Hexagonal Ba2AgCuP2 from first principles

Ba2AgCuP2 was modelled from Ba2PdCuP2 (P-6m2) by replacing Pd by Ag.

Method
We optimised the atoms and lattice with plane-wave r2SCAN, keeping the symmetry. For comparison we relaxed it with PBEsol, the machine-learned potential PET-OMat-S and the hybrid HSE06.

Computing times, on virtual CPUs of a shared Intel Xeon server
Method | k-points | One run
r2SCAN | 10×10×4 | 2.1 min on 1 CPU
PBEsol | 10×10×4 | 79 s on 1 CPU
r2SCAN+rVV10 | 10×10×4 | 92 s on 2 CPUs
HISS | 8×8×3 | 75 s on 4 CPUs
HSE06 | 8×8×3 | 68 s on 4 CPUs
PET-OMat-S | n/a | under 1 s on 1 CPU
One run is the wall time to compute the 6-atom cell from scratch, at fixed geometry with those k-points, plus any analysis of its bands, orbitals and charges, which differs between methods.

The formation energy's elemental references include orthorhombic P. The density of states is a broadened average over interpolated bands, and can be 20% or more from the value at the Fermi level itself.

Structure
The crystal is hexagonal (P-6m2). Its primitive cell in POSCAR format:
Ba2AgCuP2
1.0
4.3648 0 0
-2.1824 3.78 0
0 0 9.0537
P Cu Ag Ba
2 1 1 2
Direct
0.3333 0.6667 0.5
0.6667 0.3333 0
0.6667 0.3333 0.5
0.3333 0.6667 0
0 0 0.253
0 0 0.747

Stability
At 0 K, PBEsol finds no imaginary vibration in a supercell of 192 atoms.

Properties
Property | Method and value
Formation energy (eV/atom) | r2SCAN gives −0.863, PBEsol gives −0.762, PET-OMat-S gives −0.717, HSE06 gives −0.844
Volume per atom (Å³) | r2SCAN gives 24.90, PBEsol gives 23.86, PET-OMat-S gives 25.31, HSE06 gives 24.98
Bulk modulus (GPa) | PBEsol gives 62, PET-OMat-S gives 53, HSE06 gives 57
Density of states at E_F (states/eV per atom) | r2SCAN gives 0.05, PBEsol gives 0.12
Shear modulus (GPa) | PBEsol gives 35, PET-OMat-S gives 32, HSE06 gives 36
Debye temperature from elasticity (K) | PBEsol gives 279, PET-OMat-S gives 268, HSE06 gives 286
Highest phonon at Γ (cm⁻¹) | PBEsol gives 264, PET-OMat-S gives 234, HSE06 gives 250

It has no band gap in r2SCAN.